Ca6SiGeO2 (Imm2)

The starting structure is that of Ca3GeO (Imma), with half of the Ge replaced by Si in one ordered arrangement.

Method
VASP relaxed the cell in PBE, with PBE PAW potentials (O, Si, Ca_sv, Ge_d), a 520 eV cutoff, Gaussian smearing of 0.02 eV. That geometry also served for the hybrid HSE06@PBE (GPAW). A copy was also relaxed with the machine-learned potential MACE-MPA-0.

Computing times, on virtual CPUs of a shared server
Method | k-points | One run
PBE (VASP) | 5×5×5 | not given
HSE06@PBE (GPAW) | 3×3×3 | 3.7 min on 4 CPUs
MACE-MPA-0 | n/a | under 1 s on 1 CPU
One run is the wall time to compute the 10-atom cell from scratch, at fixed geometry with those k-points, plus any analysis of its bands, orbitals and charges, which differs between methods.

Structure
The crystal is orthorhombic (Imm2). Its primitive cell in extended XYZ format, in Å:
10
Lattice="-3.3434 4.7301 3.3589 3.3434 -4.7301 3.3589 3.3434 4.7301 -3.3589" pbc="T T T"
O 0 2.365 3.359
O 3.343 2.365 0
Si 0 0 6.707
Ca -1.674 2.581 1.681
Ca 1.674 6.88 1.681
Ca 1.674 2.581 1.681
Ca -1.674 6.88 1.681
Ca 0 0 3.057
Ca 3.343 0 0.296
Ge 0 4.73 0.009

Ca has 2 Ge at 3.07 to 3.65, 2 O at 2.38 and 2 Si at 3.07 to 3.65 Å.

Properties
Method | Band gap (eV) | Formation energy (eV/atom) | Volume per atom (Å³)
PBE | 0.15 | −1.524 | 21.25
HSE06@PBE | 0.82 | n/a | n/a
MACE-MPA-0 | n/a | −1.588 | 21.64

The PBE gap is so narrow that the bands may be crossed or inverted.

Experiment
The measured band gap is 0.84 eV (Ohashi et al., 2020; on samples of about this composition whose sites are disordered), while HSE06@PBE gives 0.82 eV.

Stability
At 0 K, MACE-MPA-0 finds it unstable, with imaginary vibration at the zone centre (down to 41i cm⁻¹).